Relaxed structures: Y6PdCu5

In Y6PdCu5, one Cu atom in 15 (site 2 of 3) was replaced by Mn or Pt. All runs used one cell of 36 atoms, in which the atoms and the lattice relaxed.

Y6PdCu5 (started in Cmmm), relaxed in HSE06:
{"group": "C2/m", "cell": {"a": 4.943, "b": 14.857, "c": 6.986, "beta": 90.01}, "sites": [["Cu", "2d", 0, 0.5, 0.5], ["Cu", "4g", 0, 0.1694, 0], ["Cu", "4h", 0, 0.165, 0.5], ["Pd", "2b", 0, 0.5, 0], ["Y", "4i", 0.0002, 0, 0.7499], ["Y", "8j", 0.0001, 0.3335, 0.7493]]}

Y6PdCu5 (started in Cmmm), relaxed in HSE03:
{"group": "C2/m", "cell": {"a": 4.945, "b": 14.858, "c": 6.99, "beta": 90.01}, "sites": [["Cu", "2d", 0, 0.5, 0.5], ["Cu", "4g", 0, 0.1696, 0], ["Cu", "4h", 0, 0.1652, 0.5], ["Pd", "2b", 0, 0.5, 0], ["Y", "4i", 0.0001, 0, 0.7501], ["Y", "8j", 0.0001, 0.3335, 0.7494]]}

Mn substituting for Cu (site 2 of 3) in Y6PdCu5 (Cmmm), 1 in 15, spin-polarized, relaxed in r2SCAN:
36
Lattice="-4.9182 0 6.9561 7.3774 -7.3892 0.0001 7.3774 7.3892 0.0001" pbc="T T T"
Cu 7.41 -4.883 0.05
Cu 4.805 -2.61 0.004
Cu 9.837 -2.531 0
Pd 2.459 0.028 0
Pd 12.199 0.094 0.001
Mn 9.837 2.484 0
Y 7.37 -2.455 1.739
Y -0.008 -0.008 1.736
Y 4.929 -0.003 1.725
Y 2.477 2.467 1.745
Y 4.928 4.929 1.721
Y 4.971 -4.92 1.778
Y 2.458 -2.418 1.792
Y 9.837 -0.05 1.788
Y 7.311 2.47 1.779
Cu 9.851 2.444 3.34
Cu 4.933 -7.371 3.477
Cu 4.929 -2.456 3.473
Cu 9.825 -2.456 3.483
Cu 0 -2.422 3.478
Cu 2.445 0.018 3.479
Cu 7.377 -0.018 3.478
Cu 0 2.441 3.478
Cu 4.904 2.444 3.616
Y 4.901 -4.922 5.212
Y 2.449 -2.46 5.235
Y 7.385 -2.455 5.218
Y 0.008 -0.008 5.22
Y 4.918 -0.05 5.168
Y 9.826 -0.003 5.231
Y 2.406 2.469 5.178
Y 7.444 2.47 5.177
Y 4.92 4.972 5.164
Cu -0.032 2.507 6.906
Pd 2.556 0.094 6.955
Cu 2.572 4.779 6.953

Mn substituting for Cu (site 2 of 3) in Y6PdCu5 (Cmmm), 1 in 15, spin-polarized, relaxed in PBEsol:
36
Lattice="-4.8579 0 6.8615 7.2893 -7.2957 0.0017 7.2893 7.2957 0.0017" pbc="T T T"
Cu 7.312 -4.828 0.033
Cu 4.786 -2.539 0.001
Cu 9.719 -2.489 0.002
Pd 2.43 0.028 0.001
Pd 7.351 0.063 0.003
Mn 9.719 2.453 0.002
Cu 7.363 4.756 0.002
Y 4.881 -4.856 1.738
Y 2.43 -2.421 1.738
Y 7.283 -2.427 1.715
Y -0.006 -0.009 1.71
Y 4.868 0 1.713
Y 9.72 -0.017 1.738
Y 2.44 2.437 1.723
Y 7.266 2.441 1.738
Y 4.868 4.862 1.712
Cu 9.733 2.414 3.344
Cu 0.001 -2.395 3.431
Cu 4.869 -2.416 3.433
Cu 9.711 -2.416 3.433
Cu -2.418 0.007 3.433
Cu 2.42 0.007 3.43
Cu 7.29 -0.016 3.433
Cu 0.001 2.41 3.431
Cu 4.847 2.413 3.522
Y 4.851 -4.859 5.141
Y 4.86 -0.017 5.128
Y 2.41 2.439 5.126
Y 7.314 2.441 5.128
Y 4.86 4.875 5.127
Y 2.423 -2.434 5.152
Y 7.297 -2.427 5.151
Y 0.008 -0.009 5.153
Y 9.713 0 5.153
Cu -0.022 2.468 6.831
Pd 7.229 0.063 6.863

Pt substituting for Cu (site 2 of 3) in Y6PdCu5 (Cmmm), 1 in 15, relaxed in r2SCAN:
36
Lattice="-4.9095 0 6.9346 7.3652 -7.3712 0.0007 7.3652 7.3712 0.0007" pbc="T T T"
Cu 7.348 -4.867 0.004
Cu 4.952 -2.465 0.005
Cu 9.82 -2.485 0.001
Pd 2.455 -0.024 0
Pd 7.35 -0.018 0
Pd 12.291 -0.018 0.002
Pt 9.82 2.479 0.001
Y 4.903 -4.907 1.741
Y 2.454 -2.473 1.736
Y 7.371 -2.464 1.747
Y 0.004 0 1.744
Y 4.909 -0.002 1.745
Y 9.82 0.008 1.738
Y 2.453 2.462 1.738
Y 7.375 2.465 1.738
Y 4.908 4.907 1.749
Cu 4.908 2.431 3.426
Cu 4.906 -7.361 3.461
Cu 2.458 -4.94 3.509
Cu 0 -2.444 3.468
Cu 4.904 -2.443 3.455
Cu 2.46 0.011 3.475
Cu 7.366 0.017 3.468
Cu 0 2.43 3.468
Cu 2.462 4.928 3.481
Y 4.912 -4.91 5.197
Y 2.458 -2.464 5.186
Y 7.36 -2.464 5.189
Y -0.004 0 5.191
Y 4.911 0.008 5.199
Y 9.822 -0.002 5.192
Y 2.463 2.464 5.195
Y 7.356 2.465 5.198
Y 4.912 4.898 5.2
Cu 0.018 2.504 6.932
Cu 2.414 4.906 6.931

Pt substituting for Cu (site 2 of 3) in Y6PdCu5 (Cmmm), 1 in 15, relaxed in PBEsol:
36
Lattice="-4.8563 0 6.8598 7.2865 -7.2901 0.0014 7.2865 7.2901 0.0014" pbc="T T T"
Cu 7.273 -4.822 0.004
Cu 9.715 -2.454 0.002
Cu 4.893 -2.435 0.005
Pd 2.429 -0.018 0
Pd 7.274 -0.016 0.001
Pd 12.156 -0.016 0.003
Pt 9.715 2.449 0.002
Y 4.852 -4.853 1.721
Y 2.428 -2.444 1.718
Y 7.292 -2.437 1.728
Y 0.004 -0.001 1.724
Y 4.857 -0.002 1.725
Y 9.715 0.006 1.72
Y 2.427 2.435 1.719
Y 7.295 2.438 1.72
Y 4.856 4.852 1.729
Cu 4.855 -7.28 3.424
Cu 0.001 -2.418 3.43
Cu 4.853 -2.419 3.421
Cu 2.433 0.01 3.438
Cu 7.287 0.015 3.432
Cu 0.001 2.406 3.43
Cu 4.855 2.407 3.395
Cu 2.434 4.871 3.441
Cu 2.433 -4.883 3.467
Y 4.861 -4.855 5.144
Y 2.432 -2.438 5.134
Y 7.283 -2.437 5.136
Y -0.003 -0.001 5.137
Y 4.86 0.006 5.143
Y 9.718 -0.002 5.139
Y 2.436 2.437 5.141
Y 7.279 2.438 5.144
Y 4.86 4.846 5.144
Cu 0.014 2.468 6.858
Cu 2.394 4.855 6.857

Pt substituting for Cu (site 2 of 3) in Y6PdCu5 (Cmmm), 1 in 15, relaxed in HSE06:
36
Lattice="-4.9449 0 6.9799 7.4188 -7.4247 0.001 7.4188 7.4247 0.001" pbc="T T T"
Cu 7.402 -4.906 0.009
Cu 4.976 -2.489 0.005
Cu 9.892 -2.503 0.001
Pd 2.473 -0.026 0
Pd 7.414 -0.006 0
Pd 12.369 -0.006 0.002
Pt 9.892 2.495 0.001
Y 4.929 -4.951 1.745
Y 2.472 -2.495 1.737
Y 0.004 -0.001 1.748
Y 9.892 0.018 1.738
Y 2.471 2.47 1.747
Y 7.44 2.475 1.74
Y 7.425 -2.472 1.754
Y 4.946 -0.002 1.751
Y 4.944 4.952 1.758
Cu 4.943 -7.417 3.486
Cu 2.474 -4.973 3.527
Cu 0 -2.464 3.49
Cu 4.94 -2.461 3.479
Cu 2.477 0.008 3.496
Cu 7.419 0.016 3.491
Cu 0 2.45 3.49
Cu 4.946 2.452 3.455
Cu 2.48 4.964 3.503
Y 4.949 -4.954 5.235
Y 2.475 -2.473 5.223
Y 7.414 -2.472 5.228
Y -0.003 -0.001 5.233
Y 4.947 0.018 5.244
Y 9.893 -0.002 5.231
Y 2.491 2.474 5.236
Y 7.399 2.475 5.242
Y 4.948 4.93 5.245
Cu 0.018 2.519 6.972
Cu 2.443 4.936 6.976

Pt substituting for Cu (site 2 of 3) in Y6PdCu5 (Cmmm), 1 in 15, relaxed in HSE03:
36
Lattice="-4.9465 0 6.9843 7.4213 -7.4259 0.0011 7.4213 7.4259 0.0011" pbc="T T T"
Cu 7.405 -4.904 0.007
Cu 4.982 -2.489 0.005
Cu 9.895 -2.505 0.001
Pd 2.474 -0.024 0
Pd 7.412 -0.011 0.001
Pd 12.378 -0.011 0.002
Pt 9.895 2.499 0.001
Y 4.93 -4.952 1.745
Y 2.473 -2.494 1.737
Y 0.004 -0.001 1.748
Y 9.895 0.018 1.738
Y 2.472 2.47 1.747
Y 7.443 2.475 1.741
Y 7.427 -2.473 1.755
Y 4.947 -0.002 1.752
Y 4.946 4.953 1.759
Cu 4.944 -7.418 3.488
Cu 2.474 -4.972 3.533
Cu 0.001 -2.466 3.493
Cu 4.942 -2.463 3.482
Cu 2.478 0.008 3.498
Cu 7.422 0.016 3.494
Cu 0.001 2.452 3.493
Cu 4.948 2.454 3.453
Cu 2.48 4.963 3.504
Y 4.95 -4.955 5.239
Y 2.477 -2.473 5.227
Y 7.416 -2.473 5.232
Y -0.003 -0.001 5.237
Y 4.949 0.018 5.249
Y 9.897 -0.002 5.236
Y 2.492 2.474 5.241
Y 7.401 2.475 5.247
Y 4.95 4.932 5.249
Cu 0.017 2.522 6.98
Cu 2.44 4.937 6.981
